Crystal record: In2Pb3S3Te3 (R3m)

This crystal was derived from Sc2Ge3S3Te3 (R3m; itself made from Ge3Sb2Te6 by substitution) by replacing Sc by In, then replacing Ge by Pb.

The geometry is from r2SCAN+rVV10 (our DFT code, 500 eV cutoff) under symmetry constraints. Single-point runs followed with the hybrid HSE06 (our DFT code) and the hybrid HSEsol (our DFT code). Values from rVV10 (our DFT code) follow a separate relaxation.

Computing times, on virtual CPUs of a shared AMD EPYC server
Method | k-points | One run
r2SCAN+rVV10 (our DFT code) | 9×9×9 | 2.8 min on 2 CPUs
r2SCAN+rVV10 (VASP) | 9×9×9 | not given
rVV10 (our DFT code) | 9×9×9 | 1.9 min on 2 CPUs
MS1 (VASP) | 9×9×9 | not given
r2SCAN+rVV10 (our DFT code, second run) | 9×9×9 | 78 s on 2 CPUs
HSEsol (our DFT code) | 9×9×9 | 2.3 min on 16 CPUs
HSE06 (our DFT code) | 9×9×9 | 1.9 min on 16 CPUs
One run is the wall time to compute the 11-atom cell from scratch, at fixed geometry with those k-points, plus any analysis of its bands, orbitals and charges, which differs between methods.

The formation energy's elemental references include the S8 molecule. HSE06 tends to make a metal's bands too wide and its moments too large, so a GGA is often nearer to measurement. HSEsol tends to make a metal's bands too wide and its moments too large, so a GGA is often nearer to measurement. HSEsol is HSE06's screened hybrid on PBEsol in place of PBE. The density of states is a broadened average over interpolated bands, and can be 20% or more from the value at the Fermi level itself.

The crystal is trigonal (R3m). Its primitive cell in POSCAR format:
In2Pb3S3Te3
1.0
-4.1701 0 0
2.085 -3.6114 0
2.085 1.2038 21.1565
S In Pb Te
3 2 3 3
Direct
0.5402 0.2701 0.8103
0.2056 0.1028 0.3084
0.9916 0.9958 0.9873
0.8368 0.9184 0.7552
0.3825 0.1912 0.5737
0.9155 0.4577 0.3732
0.4648 0.7324 0.1972
0.2838 0.6419 0.9256
0.1086 0.5543 0.663
0.6648 0.8324 0.4972
0.7439 0.3719 0.1158

Property | r2SCAN+rVV10 | HSE06 | rVV10 | HSEsol
Formation energy (eV/atom) | −0.494 | n/a | −0.408 | n/a
Volume per atom (Å³) | 28.96 | n/a | 30.22 | n/a
Density of states within 0.4 eV of E_F (states/eV per atom) | 0.26 | 0.21 | 0.35 | 0.21

It has no band gap in r2SCAN+rVV10, and the states at the Fermi level are mainly Te p and S p. It has none in HSEsol or HSE06 either.